Relaxed structures: CdZnO2

In CdZnO2, every Cd atom was replaced by Mg, Ge, Sn or Hg. Each began in the structure of CdZnO2, and the atoms and the lattice relaxed within its symmetry.

CdZnO2 (P3m1), relaxed in PBEsol:
{"group": "P3m1", "cell": {"a": 3.372, "c": 16.825}, "sites": [["Cd", "1a", 0, 0, 0.3424], ["Cd", "1a", 0, 0, 0.6757], ["Cd", "1b", "1/3", "2/3", 0.1589], ["O", "1a", 0, 0, 0.1046], ["O", "1a", 0, 0, 0.4726], ["O", "1a", 0, 0, 0.8061], ["O", "1b", "1/3", "2/3", 0.2874], ["O", "1b", "1/3", "2/3", 0.6214], ["O", "1b", "1/3", "2/3", 0.9559], ["Zn", "1a", 0, 0, 0.9895], ["Zn", "1b", "1/3", "2/3", 0.5063], ["Zn", "1b", "1/3", "2/3", 0.8398]]}

HgZnO2 (P3m1), relaxed in PBEsol:
{"group": "P3m1", "cell": {"a": 3.326, "c": 17.709}, "sites": [["Hg", "1a", 0, 0, 0.3497], ["Hg", "1a", 0, 0, 0.683], ["Hg", "1b", "1/3", "2/3", 0.1618], ["O", "1a", 0, 0, 0.0954], ["O", "1a", 0, 0, 0.4736], ["O", "1a", 0, 0, 0.8073], ["O", "1b", "1/3", "2/3", 0.2832], ["O", "1b", "1/3", "2/3", 0.6166], ["O", "1b", "1/3", "2/3", 0.9514], ["Zn", "1a", 0, 0, 0.9876], ["Zn", "1b", "1/3", "2/3", 0.5089], ["Zn", "1b", "1/3", "2/3", 0.8421]]}

MgZnO2 (P3m1), held on the lattice of CdZnO2, relaxed in PBEsol:
{"group": "P3m1", "cell": {"a": 3.372, "c": 16.825}, "sites": [["Mg", "1a", 0, 0, 0.3329], ["Mg", "1a", 0, 0, 0.6659], ["Mg", "1b", "1/3", "2/3", 0.1647], ["O", "1a", 0, 0, 0.1256], ["O", "1a", 0, 0, 0.4603], ["O", "1a", 0, 0, 0.7934], ["O", "1b", "1/3", "2/3", 0.2916], ["O", "1b", "1/3", "2/3", 0.6266], ["O", "1b", "1/3", "2/3", 0.9603], ["Zn", "1a", 0, 0, 0.0012], ["Zn", "1b", "1/3", "2/3", 0.5026], ["Zn", "1b", "1/3", "2/3", 0.8355]]}
